Crystal record: VNi4Si10 (R-3m)

This crystal was built from CoNi4Si10 (R-3m; itself made from NiSi2 by substitution) by replacing Co by V.

We optimised the atoms and lattice with plane-wave PBEsol in VASP, keeping the symmetry. For comparison we relaxed it with the machine-learned potential SevenNet-0.

Computing times, on virtual CPUs of a shared server
Method | k-points | One run
PBEsol (VASP) | 9×9×9 | 2.9 min on 12 CPUs
SevenNet-0 | n/a | under 1 s on 1 CPU
One run is the wall time to compute the 15-atom cell from scratch, at fixed geometry with those k-points, plus any analysis of its bands, orbitals and charges, which differs between methods.

The density of states is a broadened average over interpolated bands, and can be 20% or more from the value at the Fermi level itself. The properties listed below are for a state with no moment on Ni.

Trigonal, R-3m (No. 166, hexagonal axes), with a = 3.766 Å, c = 48.777 Å
Si 6c (0, 0, 0.4516), 6c (0, 0, 0.2468), 6c (0, 0, 0.0514), 6c (0, 0, 0.3568), 6c (0, 0, 0.1507)
V 3a (0, 0, 0)
Ni 6c (0, 0, 0.1984), 6c (0, 0, 0.4048)

At 0 K, SevenNet-0 finds it unstable, with imaginary vibration in a supercell of 60 atoms (down to 147i cm⁻¹).

Method | Formation energy (eV/atom) | Volume per atom (Å³) | Bulk modulus (GPa) | Density of states within 0.4 eV of E_F (states/eV per atom)
PBEsol | −0.385 | 13.31 | n/a | 0.30
SevenNet-0 | −0.326 | 13.74 | 140 | n/a

It has no band gap in PBEsol, and the states at the Fermi level are mainly Ni d and V d. The tight-binding model GFN1-xTB has no result, as it relaxes the crystal to another structure.